Computed properties of Sn4Ge4SeSTe6 (Cm)

This crystal was built from Sn2Ge2STe3 (Pm; itself made from GeTe by substitution) by replacing 50% of the S by Se in an ordered pattern.

The geometry is from r2SCAN+rVV10 (VASP, 500 eV cutoff) under symmetry constraints. Single-point runs followed with the hybrid HSE06 (VASP). Values from rev-vdW-DF2 (VASP) follow a separate relaxation.

Computing times, on virtual CPUs of a shared AMD EPYC server
Method | k-points | One run
r2SCAN+rVV10 (VASP) | 5×5×5 | 7.1 min on 16 CPUs
rev-vdW-DF2 (VASP) | 5×5×5 | 3.8 min on 16 CPUs
r2SCAN+rVV10 (VASP, second run) | 5×5×5 | 12 min on 2 CPUs
HSE06 (VASP) | 3×3×3 | 27 min on 16 CPUs
One run is the wall time to compute the 16-atom cell from scratch, at fixed geometry with those k-points, plus any analysis of its bands, orbitals and charges, which differs between methods.

Spin-orbit coupling is left out of the properties listed below, though the crystal holds Te. The formation energy's elemental references include the S8 molecule.

data_Sn4Ge4SeSTe6
_symmetry_space_group_name_H-M 'Cm'
_symmetry_Int_Tables_number 8
_cell_length_a 9.391
_cell_length_b 8.337
_cell_length_c 12.545
_cell_angle_alpha 90
_cell_angle_beta 110.82
_cell_angle_gamma 90
loop_
_atom_site_label
_atom_site_fract_x
_atom_site_fract_y
_atom_site_fract_z
Se1 0.9307 0 0.3488
S1 0.422 0 0.3463
Ge1 0.7586 0 0.6139
Ge2 0.2581 0 0.6144
Ge3 0.3625 0 0.146
Ge4 0.8645 0 0.1366
Sn1 0.2639 0.2431 0.3891
Sn2 0.1449 0.2507 0.89
Te1 0.9101 0 0.844
Te2 0.4087 0 0.8446
Te3 0.0606 0.2519 0.1405
Te4 0.073 0.2507 0.6331

Property | r2SCAN+rVV10 | HSE06 | rev-vdW-DF2
Band gap (eV) | 0.55 | 0.78 | 0.24
Formation energy (eV/atom) | −0.190 | n/a | −0.224
Volume per atom (Å³) | 28.69 | n/a | 28.52
Harmonic-mean electron mass (m_e) | 0.184 | n/a | n/a
Harmonic-mean hole mass (m_e) | 0.39 | n/a | n/a

In r2SCAN+rVV10 the gap is indirect; the conduction edge is mainly Sn p and Ge p.